Relaxed structures: BaInO3

In BaInO3, every In atom was replaced by Al, Ga or Tl. Each began in the structure of BaInO3, and the atoms and the lattice relaxed within its symmetry.

BaInO3 (Pm-3m), relaxed in r2SCAN (VASP):
{"group": "Pm-3m", "cell": {"a": 4.223}, "sites": [["Ba", "1b", 0.5, 0.5, 0.5], ["In", "1a", 0, 0, 0], ["O", "3d", 0, 0, 0.5]]}

BaInO3 (Pm-3m), relaxed in PBEsol (Quantum ESPRESSO):
{"group": "Pm-3m", "cell": {"a": 4.195}, "sites": [["Ba", "1b", 0.5, 0.5, 0.5], ["In", "1a", 0, 0, 0], ["O", "3d", 0, 0, 0.5]]}

BaInO3 (Pm-3m), relaxed in LDA (VASP):
{"group": "Pm-3m", "cell": {"a": 4.157}, "sites": [["Ba", "1b", 0.5, 0.5, 0.5], ["In", "1a", 0, 0, 0], ["O", "3d", 0, 0, 0.5]]}

BaInO3 (Pm-3m), relaxed in r2SCAN-L (VASP):
{"group": "Pm-3m", "cell": {"a": 4.236}, "sites": [["Ba", "1b", 0.5, 0.5, 0.5], ["In", "1a", 0, 0, 0], ["O", "3d", 0, 0, 0.5]]}

BaInO3 (Pm-3m), relaxed in TPSS (VASP):
{"group": "Pm-3m", "cell": {"a": 4.244}, "sites": [["Ba", "1b", 0.5, 0.5, 0.5], ["In", "1a", 0, 0, 0], ["O", "3d", 0, 0, 0.5]]}

BaAlO3 (Pm-3m), relaxed in r2SCAN (VASP):
{"group": "Pm-3m", "cell": {"a": 3.909}, "sites": [["Al", "1a", 0, 0, 0], ["Ba", "1b", 0.5, 0.5, 0.5], ["O", "3d", 0, 0, 0.5]]}

BaAlO3 (Pm-3m), relaxed in PBEsol (Quantum ESPRESSO):
{"group": "Pm-3m", "cell": {"a": 3.903}, "sites": [["Al", "1a", 0, 0, 0], ["Ba", "1b", 0.5, 0.5, 0.5], ["O", "3d", 0, 0, 0.5]]}

BaAlO3 (Pm-3m), relaxed in LDA (VASP):
{"group": "Pm-3m", "cell": {"a": 3.854}, "sites": [["Al", "1a", 0, 0, 0], ["Ba", "1b", 0.5, 0.5, 0.5], ["O", "3d", 0, 0, 0.5]]}

BaAlO3 (Pm-3m), relaxed in r2SCAN-L (VASP):
{"group": "Pm-3m", "cell": {"a": 3.911}, "sites": [["Al", "1a", 0, 0, 0], ["Ba", "1b", 0.5, 0.5, 0.5], ["O", "3d", 0, 0, 0.5]]}

BaAlO3 (Pm-3m), relaxed in TPSS (VASP):
{"group": "Pm-3m", "cell": {"a": 3.915}, "sites": [["Al", "1a", 0, 0, 0], ["Ba", "1b", 0.5, 0.5, 0.5], ["O", "3d", 0, 0, 0.5]]}

BaGaO3 (Pm-3m), relaxed in PBEsol (Quantum ESPRESSO) (doubtful: two programs disagree under PBEsol):
{"group": "Pm-3m", "cell": {"a": 3.994}, "sites": [["Ba", "1b", 0.5, 0.5, 0.5], ["Ga", "1a", 0, 0, 0], ["O", "3d", 0, 0, 0.5]]}

BaGaO3 (Pm-3m), relaxed in LDA (VASP):
{"group": "Pm-3m", "cell": {"a": 3.943}, "sites": [["Ba", "1b", 0.5, 0.5, 0.5], ["Ga", "1a", 0, 0, 0], ["O", "3d", 0, 0, 0.5]]}

BaGaO3 (Pm-3m), relaxed in r2SCAN-L (VASP):
{"group": "Pm-3m", "cell": {"a": 4.012}, "sites": [["Ba", "1b", 0.5, 0.5, 0.5], ["Ga", "1a", 0, 0, 0], ["O", "3d", 0, 0, 0.5]]}

BaGaO3 (Pm-3m), relaxed in TPSS (VASP):
{"group": "Pm-3m", "cell": {"a": 4.014}, "sites": [["Ba", "1b", 0.5, 0.5, 0.5], ["Ga", "1a", 0, 0, 0], ["O", "3d", 0, 0, 0.5]]}

BaTlO3 (Pm-3m), unstable to distortion according to a learned potential, relaxed in r2SCAN (VASP):
{"group": "Pm-3m", "cell": {"a": 4.294}, "sites": [["Ba", "1b", 0.5, 0.5, 0.5], ["O", "3d", 0, 0, 0.5], ["Tl", "1a", 0, 0, 0]]}

BaTlO3 (Pm-3m), unstable to distortion according to a learned potential, relaxed in PBEsol (Quantum ESPRESSO):
{"group": "Pm-3m", "cell": {"a": 4.276}, "sites": [["Ba", "1b", 0.5, 0.5, 0.5], ["O", "3d", 0, 0, 0.5], ["Tl", "1a", 0, 0, 0]]}

BaTlO3 (Pm-3m), unstable to distortion according to a learned potential, relaxed in LDA (VASP):
{"group": "Pm-3m", "cell": {"a": 4.227}, "sites": [["Ba", "1b", 0.5, 0.5, 0.5], ["O", "3d", 0, 0, 0.5], ["Tl", "1a", 0, 0, 0]]}

BaTlO3 (Pm-3m), unstable to distortion according to a learned potential, relaxed in r2SCAN-L (VASP):
{"group": "Pm-3m", "cell": {"a": 4.313}, "sites": [["Ba", "1b", 0.5, 0.5, 0.5], ["O", "3d", 0, 0, 0.5], ["Tl", "1a", 0, 0, 0]]}

BaTlO3 (Pm-3m), unstable to distortion according to a learned potential, relaxed in TPSS (VASP):
{"group": "Pm-3m", "cell": {"a": 4.321}, "sites": [["Ba", "1b", 0.5, 0.5, 0.5], ["O", "3d", 0, 0, 0.5], ["Tl", "1a", 0, 0, 0]]}

BaAlO3 (Pm-3m), held on the lattice of BaInO3, relaxed in r2SCAN (VASP):
{"group": "Pm-3m", "cell": {"a": 4.223}, "sites": [["Al", "1a", 0, 0, 0], ["Ba", "1b", 0.5, 0.5, 0.5], ["O", "3d", 0, 0, 0.5]]}

BaAlO3 (Pm-3m), held on the lattice of BaInO3, relaxed in PBEsol (Quantum ESPRESSO):
{"group": "Pm-3m", "cell": {"a": 4.195}, "sites": [["Al", "1a", 0, 0, 0], ["Ba", "1b", 0.5, 0.5, 0.5], ["O", "3d", 0, 0, 0.5]]}

BaAlO3 (Pm-3m), held on the lattice of BaInO3, relaxed in LDA (VASP):
{"group": "Pm-3m", "cell": {"a": 4.157}, "sites": [["Al", "1a", 0, 0, 0], ["Ba", "1b", 0.5, 0.5, 0.5], ["O", "3d", 0, 0, 0.5]]}

BaAlO3 (Pm-3m), held on the lattice of BaInO3, relaxed in r2SCAN-L (VASP):
{"group": "Pm-3m", "cell": {"a": 4.236}, "sites": [["Al", "1a", 0, 0, 0], ["Ba", "1b", 0.5, 0.5, 0.5], ["O", "3d", 0, 0, 0.5]]}

BaAlO3 (Pm-3m), held on the lattice of BaInO3, relaxed in TPSS (VASP):
{"group": "Pm-3m", "cell": {"a": 4.244}, "sites": [["Al", "1a", 0, 0, 0], ["Ba", "1b", 0.5, 0.5, 0.5], ["O", "3d", 0, 0, 0.5]]}
